Relaxed structures: Mn3Ir

Films of Mn3Ir with (10-10) faces were cut to different thicknesses. Each has the bulk's composition, and bare surfaces. The in-plane lattice was held at the bulk's, and all atoms relaxed.

The (10-10) surface of Mn3Ir (P63/mmc), 4.4 Å film, relaxed in PBEsol (Quantum ESPRESSO) (doubtful):
8
Lattice="5.1062 0 0 0 3.9936 0 0 0 15.9485" pbc="T T F"
Ir 0 0.998 6.58
Mn 2.553 0.998 6.662
Mn 1.396 2.995 7.288
Mn 3.71 2.995 7.288
Mn 1.396 0.998 8.661
Mn 3.71 0.998 8.661
Mn 2.553 2.995 9.286
Ir 0 2.995 9.369

The (10-10) surface of Mn3Ir (P63/mmc), 8.8 Å film, relaxed in PBEsol (Quantum ESPRESSO) (doubtful):
16
Lattice="5.1062 0 0 0 3.9936 0 0 0 20.3712" pbc="T T F"
Ir 0 0.998 6.565
Mn 2.553 0.998 6.662
Mn 1.39 2.995 7.289
Mn 3.716 2.995 7.289
Mn 1.371 0.998 8.651
Mn 3.735 0.998 8.651
Mn 2.553 2.995 9.353
Ir 0 2.995 9.452
Ir 2.553 0.998 10.919
Mn 0 0.998 11.018
Mn 1.182 2.995 11.72
Mn 3.924 2.995 11.72
Mn 1.163 0.998 13.082
Mn 3.943 0.998 13.082
Mn 0 2.995 13.709
Ir 2.553 2.995 13.806

The (10-10) surface of Mn3Ir (P63/mmc), 13.3 Å film, relaxed in PBEsol (Quantum ESPRESSO) (doubtful):
24
Lattice="5.1062 0 0 0 3.9936 0 0 0 24.794" pbc="T T F"
Ir 0 0.998 6.561
Mn 2.553 0.998 6.661
Mn 1.392 2.995 7.286
Mn 3.714 2.995 7.286
Mn 1.372 0.998 8.651
Mn 3.735 0.998 8.651
Mn 2.553 2.995 9.354
Ir 0 2.995 9.45
Ir 2.553 0.998 10.922
Mn 0 0.998 11.016
Mn 1.196 2.995 11.708
Mn 3.91 2.995 11.708
Mn 1.196 0.998 13.086
Mn 3.91 0.998 13.086
Mn 0 2.995 13.778
Ir 2.553 2.995 13.872
Ir 0 0.998 15.344
Mn 2.553 0.998 15.44
Mn 1.372 2.995 16.143
Mn 3.735 2.995 16.143
Mn 1.392 0.998 17.508
Mn 3.714 0.998 17.508
Mn 2.553 2.995 18.133
Ir 0 2.995 18.233
